Relaxed structures: Pd2Te2SeS

Sheets with different numbers of (0001) layers were taken from layered Pd2Te2SeS, stacked as in the bulk. Each sheet stands free in vacuum, and its atoms and in-plane lattice relaxed.

Pd2Te2SeS (P3m1), relaxed in r2SCAN+D3(BJ):
{"group": "P3m1", "cell": {"a": 3.859, "c": 9.795}, "sites": [["Pd", "1c", "2/3", "1/3", 0.0128], ["Pd", "1c", "2/3", "1/3", 0.5009], ["S", "1a", 0, 0, 0.1312], ["Se", "1a", 0, 0, 0.6327], ["Te", "1b", "1/3", "2/3", 0.3548], ["Te", "1b", "1/3", "2/3", 0.8676]]}

A sheet of Pd2Te2SeS (P3m1), 1 layer, relaxed in r2SCAN+D3(BJ):
6
Lattice="3.8214 0 0 -1.9107 3.3094 0 0 0 20.7829" pbc="T T F"
Te 0 2.206 6.519
Pd 1.911 1.103 8.007
Se 0 0 9.297
Te 0 2.206 11.677
Pd 1.911 1.103 13.066
S 0 0 14.213

A sheet of Pd2Te2SeS (P3m1), 2 layers, relaxed in r2SCAN+D3(BJ):
12
Lattice="3.8421 0 0 -1.9211 3.3274 0 0 0 30.8225" pbc="T T F"
Te 0 2.218 6.656
Pd 1.921 1.109 8.129
Se 0 0 9.425
Te 0 2.218 11.721
Pd 1.921 1.109 13.163
S 0 0 14.336
Te 0 2.218 16.505
Pd 1.921 1.109 17.945
Se 0 0 19.234
Te 0 2.218 21.599
Pd 1.921 1.109 22.977
S 0 0 24.104

A sheet of Pd2Te2SeS (P3m1), 3 layers, relaxed in r2SCAN+D3(BJ):
18
Lattice="3.8474 0 0 -1.9237 3.3319 0 0 0 40.8621" pbc="T T F"
Te 0 2.221 6.769
Pd 1.924 1.111 8.238
Se 0 0 9.531
Te 0 2.221 11.831
Pd 1.924 1.111 13.262
S 0 0 14.434
Te 0 2.221 16.612
Pd 1.924 1.111 18.052
Se 0 0 19.352
Te 0 2.221 21.659
Pd 1.924 1.111 23.094
S 0 0 24.257
Te 0 2.221 26.446
Pd 1.924 1.111 27.883
Se 0 0 29.166
Te 0 2.221 31.53
Pd 1.924 1.111 32.903
S 0 0 34.029
